Orthorhombic BaCaMg2Au4Sn2 from first principles

This crystal was derived from SrMgAu2Sn (I-4m2) by replacing Sr by Ba, then replacing 50% of the Ba by Ca in an ordered pattern.

We optimised the atoms and lattice with plane-wave r2SCAN in our DFT code, keeping the symmetry. For comparison we relaxed it with the hybrid HSE06 (our DFT code), PBEsol (our DFT code) and the machine-learned potential PET-MAD-S 1.6.

Computing times, on virtual CPUs of a shared Intel Xeon server
Method | k-points | One run
r2SCAN (our DFT code) | 5×6×6 | 3.1 min on 1 CPU
PBEsol (our DFT code) | 5×6×6 | 2.4 min on 1 CPU
TPSS (VASP) | 5×6×6 | not given
HSE12s (our DFT code) | 5×6×6 | 2.2 min on 8 CPUs
HSE06 (our DFT code) | 5×6×6 | 2.3 min on 8 CPUs
PET-MAD-S 1.6 | n/a | under 1 s on 1 CPU
One run is the wall time to compute the 10-atom cell from scratch, at fixed geometry with those k-points, plus any analysis of its bands, orbitals and charges, which differs between methods.

HSE06 tends to make a metal's bands too wide and its moments too large, so a GGA is often nearer to measurement. The density of states is a broadened average over interpolated bands, and can be 20% or more from the value at the Fermi level itself.

The crystal is orthorhombic (C222). Its primitive cell in extended XYZ format, in Å:
10
Lattice="-4.4967 4.4967 0 -4.4642 -4.4642 0 -2.2321 -2.2321 6.0515" pbc="T T T"
Mg -6.746 0.05 3.026
Mg -2.215 -0.017 3.026
Ca 0 0 0
Ba -4.48 0.016 0
Sn -4.507 2.275 3.026
Sn -4.454 -2.242 3.026
Au -4.464 -4.464 4.688
Au -4.48 0.016 4.657
Au -6.713 -2.216 1.394
Au -2.232 -2.232 1.363

At 0 K, r2SCAN finds no imaginary vibration at the zone centre. Its r2SCAN energy of mixing from BaMgAu2Sn and CaMgAu2Sn in the I-4m2 structure is +9 meV/atom.

Property | r2SCAN | HSE06 | PBEsol | PET-MAD-S 1.6
Formation energy (eV/atom) | −0.634 | −0.591 | −0.610 | −0.653
Volume per atom (Å³) | 24.30 | 24.55 | 23.75 | 24.23
Bulk modulus (GPa) | n/a | n/a | 67 | 65
Density of states within 0.4 eV of E_F (states/eV per atom) | 0.48 | 0.42 | 0.50 | n/a
Shear modulus (GPa) | n/a | n/a | 18 | 20
Debye temperature from elasticity (K) | n/a | n/a | 166 | 176

It has no band gap in r2SCAN. It has none in HSE12s or HSE06 either.